Relaxed structures: Ga2Al2PAs3

The amount of B in Ga2Al2PAs3 was varied, by putting it in place of one Ga atom (site 1 of 3) in cells of 32 and 16 atoms. In each cell the atoms and the lattice relaxed.

Ga2Al2PAs3 (Cm), relaxed in HSE06:
{"group": "Cm", "cell": {"a": 11.255, "b": 7.961, "c": 9.747, "beta": 125.26}, "sites": [["Al", "2a", 0.125, 0, 0.2503], ["Al", "2a", 0.129, 0.5, 0.2497], ["Al", "4b", 0.4974, 0.2558, 0.4997], ["As", "2a", 0.1234, 0, 0.997], ["As", "2a", 0.377, 0, 0.5035], ["As", "4b", 0.0003, 0.2506, 0.2503], ["As", "4b", 0.2497, 0.2498, 0.7494], ["Ga", "2a", 0.3728, 0.5, 0.7415], ["Ga", "2a", 0.3822, 0, 0.7597], ["Ga", "4b", 0.2479, 0.2556, 0.9997], ["P", "2a", 0.127, 0.5, 0.0036], ["P", "2a", 0.3732, 0.5, 0.4964]]}

B substituting for Ga (site 1 of 3) in Ga2Al2PAs3 (Cm), 12.5% B, relaxed in HSE06:
32
Lattice="0.0055 -7.8792 -0.0012 -0.0011 3.9408 7.8853 -11.1311 0.0078 -0.0023" pbc="T T T"
As -1.544 -7.668 0.019
Ga -8.317 -5.946 0.002
B -2.757 -5.849 0.008
As -6.952 -3.925 0.02
Ga -2.775 -2.019 0.002
Ga -8.346 -1.919 0.002
As -3.998 -5.899 1.752
Ga -0.085 -3.998 1.855
As -9.819 -1.971 1.93
Ga -5.532 0.047 1.852
As -9.712 -5.903 1.995
Ga -5.53 -3.973 1.999
As -4.166 -1.96 2.016
Ga -0.077 0.041 1.999
As -1.39 -3.935 3.916
Al -8.314 -2.011 3.881
As -6.903 0.005 3.907
Al -2.748 1.929 3.88
Al -8.31 -5.86 4
P -6.9 -3.932 3.967
Al -2.749 -1.92 4.016
P -1.39 0.003 3.971
Al -5.553 -3.892 5.947
Al -0.044 -3.894 5.946
As -9.71 -1.957 5.887
Al -5.513 -0.03 5.942
As -4.173 1.982 5.869
Al -0.105 -0.058 5.954
As -9.822 1.967 5.953
As -4.003 -1.96 6.146
P -6.953 -3.937 7.851
P -1.567 -0.223 7.86

B substituting for Ga (site 1 of 3) in Ga2Al2PAs3 (Cm), 12.5% B, relaxed in PBEsol:
32
Lattice="0.0054 -7.8594 -0.0007 -0.0009 3.9304 7.8661 -11.0969 0.0076 -0.0026" pbc="T T T"
As -1.544 -7.646 0.024
Ga -8.291 -5.933 0.007
B -2.749 -5.832 0.014
As -6.936 -3.915 0.024
Ga -2.763 -2.016 0.006
Ga -8.321 -1.912 0.006
As -3.987 -5.884 1.746
Ga -0.088 -3.991 1.842
Ga -5.515 0.049 1.838
As -9.8 -1.967 1.92
As -9.683 -5.888 1.99
Ga -5.512 -3.966 1.992
As -4.158 -1.955 2.009
Ga -0.079 0.044 1.992
As -1.382 -3.924 3.9
Al -8.287 -2.008 3.862
As -6.877 0.005 3.888
Al -2.74 1.923 3.87
Al -8.283 -5.845 3.995
P -6.871 -3.923 3.953
Al -2.742 -1.914 4.006
P -1.379 0.004 3.958
Al -5.535 -3.879 5.934
Al -0.044 -3.881 5.934
As -9.67 -1.952 5.874
Al -0.104 -0.062 5.945
Al -5.497 -0.034 5.927
As -9.793 1.96 5.945
As -4.158 1.977 5.861
As -3.984 -1.956 6.14
P -6.938 -3.928 7.834
P -1.569 -0.228 7.844

B substituting for Ga (site 1 of 3) in Ga2Al2PAs3 (Cm), 12.5% B, relaxed in r2SCAN:
32
Lattice="0.0055 -7.872 -0.001 -0.0009 3.937 7.8767 -11.1187 0.0078 -0.0026" pbc="T T T"
As -1.537 -7.669 0.02
Ga -8.309 -5.941 0.005
B -2.757 -5.842 0.01
As -6.948 -3.922 0.021
Ga -2.772 -2.017 0.005
Ga -8.337 -1.917 0.005
As -4.002 -5.894 1.757
Ga -5.529 0.045 1.849
Ga -0.084 -3.992 1.854
As -9.808 -1.969 1.929
As -9.705 -5.898 1.99
Ga -5.526 -3.968 1.994
As -4.164 -1.959 2.01
Ga -0.076 0.04 1.995
As -1.386 -3.931 3.911
Al -8.304 -2.008 3.877
As -6.895 0.006 3.9
Al -2.744 1.929 3.877
Al -8.301 -5.856 3.991
P -6.891 -3.929 3.96
Al -2.746 -1.92 4.006
P -1.386 0.003 3.964
Al -5.547 -3.891 5.941
Al -0.039 -3.893 5.938
As -9.697 -1.956 5.884
Al -0.099 -0.055 5.947
Al -5.508 -0.028 5.935
As -9.804 1.965 5.947
As -4.166 1.98 5.867
As -4.004 -1.958 6.132
P -6.949 -3.934 7.845
P -1.561 -0.217 7.853

B substituting for Ga (site 1 of 3) in Ga2Al2PAs3 (Cm), 25% B, relaxed in HSE06:
16
Lattice="-5.4891 -3.8847 -0.0029 -5.5013 3.9019 -0.001 0.0034 -3.8951 -7.8256" pbc="T T T"
B -8.244 -5.773 -7.819
As -1.529 -3.678 -7.807
Ga -8.223 -1.985 -7.824
As -4.029 -1.941 -6.124
Ga -5.524 -3.903 -6.031
Ga -5.523 0.012 -5.881
As -9.583 -1.929 -5.809
Al -2.705 -1.988 -4.03
As -6.807 -3.879 -3.949
P -6.813 0.014 -3.888
Al -8.204 -1.89 -3.791
As -4.086 -1.931 -2.019
Al -5.492 -3.874 -1.893
Al -5.551 -0.009 -1.882
As -4.035 1.953 -1.686
P -7.046 -0.214 -0.03

B substituting for Ga (site 1 of 3) in Ga2Al2PAs3 (Cm), 25% B, relaxed in PBEsol:
16
Lattice="-5.4737 -3.8739 -0.0025 -5.4858 3.8911 -0.0018 0.0031 -3.8832 -7.8095" pbc="T T T"
B -8.223 -5.754 -7.798
As -1.53 -3.664 -7.787
Ga -8.196 -1.981 -7.804
As -4.025 -1.935 -6.116
Ga -5.51 -3.891 -6.029
Ga -5.508 0.013 -5.873
As -9.557 -1.922 -5.798
Al -2.698 -1.984 -4.027
As -6.782 -3.867 -3.949
P -6.786 0.014 -3.884
Al -8.182 -1.883 -3.779
As -4.067 -1.924 -2.012
Al -5.478 -3.863 -1.887
Al -5.536 -0.008 -1.874
As -4.023 1.947 -1.675
P -7.033 -0.219 -0.028

B substituting for Ga (site 1 of 3) in Ga2Al2PAs3 (Cm), 25% B, relaxed in r2SCAN:
16
Lattice="-5.4866 -3.8834 -0.0031 -5.4986 3.9004 -0.0016 0.0028 -3.8934 -7.8194" pbc="T T T"
B -8.243 -5.769 -7.812
As -1.524 -3.685 -7.8
Ga -8.22 -1.985 -7.816
As -4.033 -1.94 -6.11
Ga -5.522 -3.901 -6.024
Ga -5.521 0.012 -5.878
As -9.584 -1.928 -5.809
Al -2.704 -1.986 -4.022
As -6.804 -3.878 -3.947
P -6.81 0.013 -3.888
Al -8.201 -1.89 -3.796
As -4.083 -1.931 -2.012
Al -5.488 -3.873 -1.894
Al -5.546 -0.008 -1.883
As -4.035 1.952 -1.694
P -7.039 -0.208 -0.028
